Computed properties of Co2PdNi2 (I4/mmm)

The starting structure is that of Ni (Fm-3m), with 1/5 of the Ni replaced by Pd and 2/5 of the Ni replaced by Co in one ordered arrangement.

How was it computed?
The geometry is from r2SCAN (500 eV cutoff) under symmetry constraints. Single-point runs followed with the hybrid HSE06. Values from PBEsol follow a separate relaxation.

Computing times, on virtual CPUs of a shared AMD EPYC server
Method | k-points | One run
r2SCAN | 14×14×14 | 2.5 min on 2 CPUs
PBEsol | 14×14×14 | 1.7 min on 1 CPU
HSE06 | 13×13×13 | 67 s on 16 CPUs
HISS | 13×13×13 | 91 s on 16 CPUs
PBEsol+DMFT (w2dynamics) | 14×14×14 | not given
One run is the wall time to compute the 5-atom cell from scratch, at fixed geometry with those k-points, plus any analysis of its bands, orbitals and charges, which differs between methods. DMFT's k-points and times are for primitive cells, which can have fewer atoms, and one run covers its bands and all the iterations of its loop.

r2SCAN tends to overstate a metal's moments. HSE06 tends to make a metal's bands too wide and its moments too large, so a GGA is often nearer to measurement. Bulk Co2PdNi2 was computed with parallel spins. At its relaxed geometry under PBEsol, the lower of two antiparallel starts ends about 30 meV per magnetic atom higher, and no other order was tried.

Where are the atoms?
data_Co2PdNi2
_symmetry_space_group_name_H-M 'I4/mmm'
_symmetry_Int_Tables_number 139
_cell_length_a 2.544
_cell_length_b 2.544
_cell_length_c 17.937
_cell_angle_alpha 90
_cell_angle_beta 90
_cell_angle_gamma 90
loop_
_atom_site_label
_atom_site_fract_x
_atom_site_fract_y
_atom_site_fract_z
Co1 0 0 0.1088
Ni1 0 0 0.2975
Pd1 0 0 0.5

What does the calculation predict?
Formation energy (eV/atom): r2SCAN gives 0.036, PBEsol gives 0.053
Spin moment per atom (μB): r2SCAN gives 1.12, HSE06 gives 1.16, PBEsol gives 1.01
Volume per atom (Å³): r2SCAN gives 11.61, PBEsol gives 11.35
Bulk modulus (GPa): PBEsol gives 224

It has no band gap in r2SCAN, and the states at the Fermi level are mainly Co d and Ni d. It has none in HSE06 or HISS either. Dynamical mean-field theory (PBEsol+DMFT in w2dynamics; U = 7.3 eV and J = 0.88 eV on Co d; U = 8.5 eV and J = 0.93 eV on Ni d; U = 5.1 eV and J = 0.7 eV on Pd d) describes the paramagnet at 600 K. Such results depend on U and J. The paramagnet is a metal whose quasiparticles are damped, so its mass enhancement is rough. It has a mass enhancement of 3.8 and unscreened d moments of up to 1.5 μB.

What is known of its stability?
At 0 K, PBEsol finds no imaginary vibration at the zone centre. In r2SCAN it is unstable against its elements.